Computed properties of Mg2NiCd (Fm-3m)

This crystal was modelled from Mg2RhCu (Fm-3m) by replacing Rh by Ni, then replacing Cu by Cd.

Method
Structure relaxed by r2SCAN in our DFT code. Also run on that structure: RPA@r2SCAN (VASP). Relaxed separately: the hybrid HSE06 (our DFT code) and PBEsol (our DFT code).

Computing times, on virtual CPUs of a shared AMD EPYC server
Method | k-points | One run
r2SCAN (our DFT code) | 10×10×10 | 20 s on 1 CPU
r2SCAN (GPAW) | 10×10×10 | not given
PBEsol (our DFT code) | 10×10×10 | 16 s on 1 CPU
r2SCAN-L (VASP) | 10×10×10 | not given
SCAN (GPAW) | 10×10×10 | not given
HSE06 (our DFT code) | 8×8×8 | 29 s on 4 CPUs
HSE12s (our DFT code) | 8×8×8 | 32 s on 4 CPUs
RPA@r2SCAN (VASP) | n/a | not given
One run is the wall time to compute the 4-atom cell from scratch, at fixed geometry with those k-points, plus any analysis of its bands, orbitals and charges, which differs between methods. The RPA's time for a cell covers about twenty starts of its program, on the primitive cell and several k-meshes, which count as one run.

The properties listed below are for a state with no moment on Ni. The RPA's numerical error is about 5 meV per atom in a crystal with a clear gap and 15 in one without, or at times three times that, so it doesn't resolve smaller differences. Its formation energies count from magnetic elements whose own energies can be 0.1 to 0.2 eV per atom off. The Fermi velocity is from interpolated bands, which at times puts it 10 to 20% too low. HSE06 tends to make a metal's bands too wide and its moments too large, so a GGA is often nearer to measurement. The density of states is a broadened average over interpolated bands, and can be 20% or more from the value at the Fermi level itself.

Structure
Cubic, Fm-3m (No. 225), with a = 6.469 Å
Mg 8c (1/4, 1/4, 1/4)
Cd 4b (0, 0, 1/2)
Ni 4a (0, 0, 0)

Stability
At 0 K, PBEsol finds no imaginary vibration at the zone centre.

Properties
Formation energy (eV/atom): r2SCAN gives −0.037, HSE06 gives −0.072, PBEsol gives −0.060, RPA@r2SCAN gives −0.053
Volume per atom (Å³): r2SCAN gives 16.92, HSE06 gives 17.13, PBEsol gives 16.70
Bulk modulus (GPa): r2SCAN gives 72, HSE06 gives 69, PBEsol gives 73
Density of states at E_F (states/eV per atom): r2SCAN gives 0.38, HSE06 gives 0.31, PBEsol gives 0.39
Shear modulus (GPa): r2SCAN gives 29, HSE06 gives 26, PBEsol gives 27
Highest phonon at Γ (cm⁻¹): HSE06 gives 258, PBEsol gives 264
Mean Fermi velocity (10⁵ m/s): r2SCAN gives 8.7, HSE06 gives 11.2, PBEsol gives 8.5

It has no band gap in r2SCAN. It has none in HSE06 or HSE12s either.